Relaxed structures: MnCr2TeO8

One point defect at a time was put into MnCr2TeO8: O vacancy (next to 2 Cr and 1 Te); Cr vacancy; Mn-on-Cr antisite. The perfect cell has 24 atoms. Its lattice was held, and the atoms relaxed.

A neutral O vacancy (next to 2 Cr and 1 Te) in MnCr2TeO8 (Cmmm), 24-atom cell, spin-polarized, not the ground state, relaxed in r2SCAN:
{"group": "Imm2", "cell": {"a": 6.452, "b": 11.987, "c": 6.299}, "sites": [["Cr", "4d", 0, 0.131, 0.4954], ["Cr", "4d", 0, 0.3691, 0.5149], ["Mn", "4d", 0, 0.2516, 0.0008], ["O", "2a", 0, 0, 0.2996], ["O", "2a", 0, 0, 0.6947], ["O", "2b", 0, 0.5, 0.7087], ["O", "4d", 0, 0.2496, 0.6997], ["O", "4d", 0, 0.2534, 0.299], ["O", "8e", 0.1944, 0.123, 0.9937], ["O", "8e", 0.1946, 0.3688, 0.9922], ["Te", "2a", 0, 0, 0.9983], ["Te", "2b", 0, 0.5, 0.0228]]}

A neutral O vacancy (next to 2 Cr and 1 Te) in MnCr2TeO8 (Cmmm), 24-atom cell, spin-polarized, not the ground state, relaxed in PBEsol:
{"group": "Imm2", "cell": {"a": 6.384, "b": 11.946, "c": 6.327}, "sites": [["Cr", "4d", 0, 0.1336, 0.5178], ["Cr", "4d", 0, 0.37, 0.497], ["Mn", "4d", 0, 0.2501, 0.0025], ["O", "2a", 0, 0, 0.6948], ["O", "2b", 0, 0.5, 0.3122], ["O", "2b", 0, 0.5, 0.6853], ["O", "4d", 0, 0.2485, 0.3025], ["O", "4d", 0, 0.2526, 0.6979], ["O", "8e", 0.1972, 0.1313, 0.9904], ["O", "8e", 0.1987, 0.3695, 0.9918], ["Te", "2a", 0, 0, 0.0305], ["Te", "2b", 0, 0.5, 0.0003]]}

A neutral O vacancy (next to 2 Cr and 1 Te) in MnCr2TeO8 (Cmmm), 24-atom cell, spin-polarized, not the ground state, relaxed in r2SCAN+rVV10:
{"group": "Imm2", "cell": {"a": 6.428, "b": 11.974, "c": 6.283}, "sites": [["Cr", "4d", 0, 0.131, 0.4955], ["Cr", "4d", 0, 0.3695, 0.5146], ["Mn", "4d", 0, 0.2515, 0.0006], ["O", "2a", 0, 0, 0.2998], ["O", "2a", 0, 0, 0.6942], ["O", "2b", 0, 0.5, 0.7093], ["O", "4d", 0, 0.2498, 0.6996], ["O", "4d", 0, 0.2535, 0.2988], ["O", "8e", 0.1948, 0.1231, 0.9933], ["O", "8e", 0.1949, 0.3691, 0.9923], ["Te", "2a", 0, 0, 0.9983], ["Te", "2b", 0, 0.5, 0.025]]}

A neutral Cr vacancy in MnCr2TeO8 (Cmmm), 24-atom cell, spin-polarized, not the ground state, relaxed in r2SCAN:
23
Lattice="6.2986 0 0 0 -6.4523 0 -3.1493 3.2262 -5.9933" pbc="T T T"
Mn 0 0 -5.898
O 3.149 -2.003 -4.524
O 0 -1.227 -4.52
Cr 3.149 0 -4.543
O 0 1.227 -4.52
O 3.149 2.003 -4.524
Te 0 0 -3.054
Te 3.149 -3.226 -2.952
O 1.949 0 -2.957
O 4.35 0 -2.957
O -1.285 -3.226 -2.9
O 1.285 -3.226 -2.9
O 0 -5.214 -1.522
Cr 0 -3.226 -1.491
O 0 -1.239 -1.522
O 3.149 -4.507 -1.415
O 3.149 -1.945 -1.415
Cr 3.149 0 -1.281
O 1.843 0 -0.217
O 4.456 0 -0.217
O 1.221 -3.226 0.001
O 5.078 -3.226 0.001
Mn 0 0 -0.044

A neutral Cr vacancy in MnCr2TeO8 (Cmmm), 24-atom cell, spin-polarized, not the ground state, relaxed in PBEsol:
23
Lattice="6.3274 0 0 0 -6.3845 0 -3.1637 3.1922 -5.9732" pbc="T T T"
O -1.952 0 -5.962
O 1.952 0 -5.962
Mn 0 0 -5.878
O 0 -1.237 -4.571
O 0 1.237 -4.571
O 3.164 -1.967 -4.533
Cr 3.164 0 -4.529
O 3.164 1.967 -4.533
Te 0 0 -3.06
O 2.003 0 -2.964
O 4.324 0 -2.964
Te 3.164 -3.192 -2.941
O -1.254 -3.192 -2.848
O 1.254 -3.192 -2.848
O 0 -5.143 -1.461
Cr 0 -3.192 -1.461
O 0 -1.241 -1.461
O 3.164 -4.467 -1.397
O 3.164 -1.917 -1.397
Cr 3.164 0 -1.273
O 1.847 0 -0.229
O 4.48 0 -0.229
Mn 0 0 -0.056

A neutral Cr vacancy in MnCr2TeO8 (Cmmm), 24-atom cell, spin-polarized, not the ground state, relaxed in r2SCAN+rVV10:
23
Lattice="6.2826 0 0 0 -6.4283 0 -3.1413 3.2142 -5.9869" pbc="T T T"
Mn 0 0 -5.892
O 3.141 -1.992 -4.52
O 0 -1.23 -4.516
Cr 3.141 0 -4.539
O 0 1.23 -4.516
O 3.141 1.992 -4.52
Te 0 0 -3.053
Te 3.141 -3.214 -2.95
O 1.945 0 -2.953
O 4.338 0 -2.953
O -1.278 -3.214 -2.904
O 1.278 -3.214 -2.904
O 0 -5.192 -1.519
Cr 0 -3.214 -1.491
O 0 -1.236 -1.519
O 3.141 -4.491 -1.413
O 3.141 -1.937 -1.413
Cr 3.141 0 -1.277
O 1.838 0 -0.207
O 4.444 0 -0.207
O 1.22 -3.214 0
O 5.063 -3.214 0
Mn 0 0 -0.043

A neutral Mn-on-Cr antisite in MnCr2TeO8 (Cmmm), 24-atom cell, spin-polarized, not the ground state, relaxed in r2SCAN:
24
Lattice="6.2986 0 0 0 -6.4523 0 -3.1493 3.2262 -5.9933" pbc="T T T"
O -1.234 -3.226 -5.958
O 1.234 -3.226 -5.958
Mn 3.149 -3.226 -5.984
Mn 0 0 -5.987
Mn 0 -3.226 -4.551
O 3.149 -1.987 -4.491
O 0 -1.243 -4.482
Cr 3.149 0 -4.549
O 0 1.243 -4.482
O 3.149 1.987 -4.491
O -1.233 -3.226 -3.022
O 1.233 -3.226 -3.022
Te 3.149 -3.226 -3.001
Te 0 0 -2.99
O 1.903 0 -2.994
O 4.395 0 -2.994
O 0 -5.217 -1.492
O 3.149 -4.472 -1.535
O 3.149 -1.98 -1.535
O 0 -1.236 -1.492
Cr 3.149 0 -1.456
Cr 0 -3.226 -1.446
O 1.257 -3.226 0
O 5.042 -3.226 0

A neutral Mn-on-Cr antisite in MnCr2TeO8 (Cmmm), 24-atom cell, spin-polarized, not the ground state, relaxed in PBEsol:
24
Lattice="6.3274 0 0 0 -6.3845 0 -3.1637 3.1922 -5.9732" pbc="T T T"
O -1.237 -3.192 -5.951
O 1.237 -3.192 -5.951
Mn 3.164 -3.192 -5.964
O -1.922 0 -5.972
O 1.922 0 -5.972
Mn 0 -3.192 -4.551
O 3.164 -1.943 -4.55
O 0 -1.253 -4.556
O 0 1.253 -4.556
O 3.164 1.943 -4.55
Cr 3.164 0 -4.549
O -1.179 -3.192 -3.009
O 1.179 -3.192 -3.009
Te 3.164 -3.192 -2.988
Te 0 0 -2.985
O 1.982 0 -2.991
O 4.346 0 -2.991
O 0 -5.138 -1.418
O 3.164 -4.438 -1.416
Cr 0 -3.192 -1.428
O 3.164 -1.947 -1.416
O 0 -1.246 -1.418
Cr 3.164 0 -1.431
Mn 3.164 -3.192 -0.002

A neutral Mn-on-Cr antisite in MnCr2TeO8 (Cmmm), 24-atom cell, spin-polarized, not the ground state, relaxed in r2SCAN+rVV10:
24
Lattice="6.2826 0 0 0 -6.4283 0 -3.1413 3.2142 -5.9869" pbc="T T T"
O -1.232 -3.214 -5.951
O 1.232 -3.214 -5.951
Mn 3.141 -3.214 -5.978
Mn 0 0 -5.982
Mn 0 -3.214 -4.545
O 3.141 -1.977 -4.487
O 0 -1.243 -4.477
Cr 3.141 0 -4.544
O 0 1.243 -4.477
O 3.141 1.978 -4.487
O -1.228 -3.214 -3.019
O 1.228 -3.214 -3.019
Te 3.141 -3.214 -2.999
Te 0 0 -2.987
O 1.9 0 -2.991
O 4.383 0 -2.991
O 0 -5.195 -1.49
O 3.141 -4.458 -1.533
O 3.141 -1.97 -1.533
O 0 -1.233 -1.49
Cr 3.141 0 -1.454
Cr 0 -3.214 -1.444
O 1.255 -3.214 -0.001
O 5.028 -3.214 -0.001
